Cr3Ru5B2 (P4/mbm)

The starting structure is that of Nb3Ru5B2 (P4/mbm), with Nb replaced by Cr.

Method
VASP relaxed the atoms and the lattice in PBE, with PBE PAW potentials (B, Cr_pv, Ru_pv), a 520 eV cutoff, Gaussian smearing of 0.1 eV and 3×3×9 k-points along the computed cell's own vectors. The spins are collinear and spin–orbit coupling is left out, so no moment has an orbital part. An atom's moment is the part within a sphere round it, so the atoms' moments needn't add up to the cell's. In a test, such moments on V to Ni lay typically 0.2 to 0.4 μB from measured ordered moments. In a test, a search of spin orders like the one below ended with antiparallel spins for three in four known antiferromagnets, and with parallel ones for seven in eight ferromagnets.

Computing times, on virtual CPUs of a shared Intel Xeon server
Method | k-points | Work | Runs | Total CPU time
PBE (VASP) | 3×3×9 | 1 cell of 20 atoms, relaxed | 4 | 5.4 h
A total includes any relaxation, mostly from another method's geometry, and further runs for band edges, spin states, other properties or references, whose cells and meshes can differ.

The PBE formation energy is against the pure elements, each relaxed by the same method, and has no fitted corrections. In a test on known compounds, such values lay typically 0.05 eV per atom from measured enthalpies, and over 0.18 in one case of ten. It doesn't show whether the crystal is stable against other compounds.

Results
Property | Method and value
Net spin moment of the 20-atom cell | PBE gives 8.36 μB
Formation energy | PBE gives −0.056 eV/atom
Volume | PBE gives 12.14 Å³ per atom

In PBE the state given has parallel spins, and no gap or one of under 0.1 eV. Its spins started with sizes of 3 μB on Cr. The crystal was first relaxed from a start with parallel spins, and two other patterns of signs were then tried at that geometry. The first state is the one given. The nearest other had antiparallel spins that don't cancel, with a net moment of 5.42 μB for this cell, and lay 13 meV per atom of Cr above it. An order that wasn't tried may lie lower. The relaxation kept the symmetry of the atoms and their starting spins. Any distortions of under 0.02 Å were then averaged out.

Structure
The crystal is tetragonal, P4/mbm (No. 127), with a = 9.166 Å, c = 2.889 Å. These and the sites are of the conventional cell, and the computed one has 20 atoms.

Element | Site | Position | Spin moment in PBE (μB)
B | 4g | 0.3758, 0.1242, 0 | −0.02
Cr | 4g | 0.1777, 0.3223, 0 | 2.19
Cr | 2a | 0, 0, 0 | 1.10
Ru | 8j | 0.2114, 0.0737, 1/2 | −0.29
Ru | 2c | 0, 1/2, 1/2 | −0.23